Relaxed structures: Lu2Cu2In

Films of Lu2Cu2In with (100) faces were cut to different thicknesses. Each has the bulk's composition, and bare surfaces. The in-plane lattice was held at the bulk's, and all atoms relaxed.

Lu2Cu2In (P4/mbm), relaxed in r2SCAN:
{"group": "P4/mbm", "cell": {"a": 7.292, "c": 3.708}, "sites": [["Cu", "4h", 0.1219, 0.3781, 0.5], ["In", "2b", 0, 0, 0.5], ["Lu", "4g", 0.1709, 0.6709, 0]]}

Lu2Cu2In (P4/mbm), relaxed in PBEsol:
{"group": "P4/mbm", "cell": {"a": 7.235, "c": 3.673}, "sites": [["Cu", "4h", 0.1223, 0.3777, 0.5], ["In", "2b", 0, 0, 0.5], ["Lu", "4g", 0.1709, 0.6709, 0]]}

The (100) surface of Lu2Cu2In (P4/mbm), 3.6 Å film, relaxed in r2SCAN:
5
Lattice="7.2917 0 0 0 3.7083 0 0 0 15.4725" pbc="T T F"
Lu 4.899 0 6.634
Cu 2.662 1.854 6.896
In 0 1.854 7.736
Cu 4.629 1.854 8.577
Lu 2.393 0 8.838

The (100) surface of Lu2Cu2In (P4/mbm), 3.6 Å film, relaxed in PBEsol:
5
Lattice="7.2348 0 0 0 3.6729 0 0 0 15.4725" pbc="T T F"
Lu 4.835 0 6.62
Cu 2.625 1.836 6.909
In 0 1.836 7.736
Cu 4.61 1.836 8.563
Lu 2.4 0 8.853

The (100) surface of Lu2Cu2In (P4/mbm), 7.2 Å film, relaxed in r2SCAN:
10
Lattice="7.2917 0 0 0 3.7083 0 0 0 19.0899" pbc="T T F"
Lu 4.982 0 6.616
Cu 2.701 1.854 6.883
In 0.061 1.854 7.641
Cu 4.489 1.854 8.571
Lu 2.351 0 8.997
Lu 5.997 0 10.093
Cu 0.843 1.854 10.519
In 3.707 1.854 11.449
Cu 6.347 1.854 12.207
Lu 1.336 0 12.474

The (100) surface of Lu2Cu2In (P4/mbm), 7.2 Å film, relaxed in PBEsol:
10
Lattice="7.2348 0 0 0 3.6729 0 0 0 19.0899" pbc="T T F"
Lu 4.924 0 6.636
Cu 2.673 1.836 6.905
In 0.06 1.836 7.663
Cu 4.466 1.836 8.585
Lu 2.346 0 9.004
Lu 5.964 0 10.086
Cu 0.848 1.836 10.505
In 3.678 1.836 11.427
Cu 6.29 1.836 12.185
Lu 1.307 0 12.454

The (100) surface of Lu2Cu2In (P4/mbm), 10.9 Å film, relaxed in r2SCAN:
15
Lattice="7.2917 0 0 0 3.7083 0 0 0 22.7073" pbc="T T F"
Lu 5.074 0 6.622
Cu 2.758 1.854 6.857
In 0.134 1.854 7.66
Cu 4.557 1.854 8.535
Lu 2.419 0 8.976
Lu 6.058 0 10.097
Cu 0.899 1.854 10.468
In 3.646 1.854 11.354
Cu 6.393 1.854 12.24
Lu 1.234 0 12.611
Lu 4.872 0 13.731
Cu 2.735 1.854 14.173
In 7.158 1.854 15.047
Cu 4.533 1.854 15.85
Lu 2.218 0 16.085

The (100) surface of Lu2Cu2In (P4/mbm), 10.9 Å film, relaxed in PBEsol:
15
Lattice="7.2348 0 0 0 3.6729 0 0 0 22.7073" pbc="T T F"
Lu 4.998 0 6.655
Cu 2.722 1.836 6.893
In 0.124 1.836 7.691
Cu 4.525 1.836 8.569
Lu 2.406 0 8.99
Lu 6.016 0 10.105
Cu 0.898 1.836 10.472
In 3.617 1.836 11.354
Cu 6.336 1.836 12.235
Lu 1.218 0 12.602
Lu 4.829 0 13.717
Cu 2.71 1.836 14.138
In 7.111 1.836 15.016
Cu 4.513 1.836 15.815
Lu 2.237 0 16.053
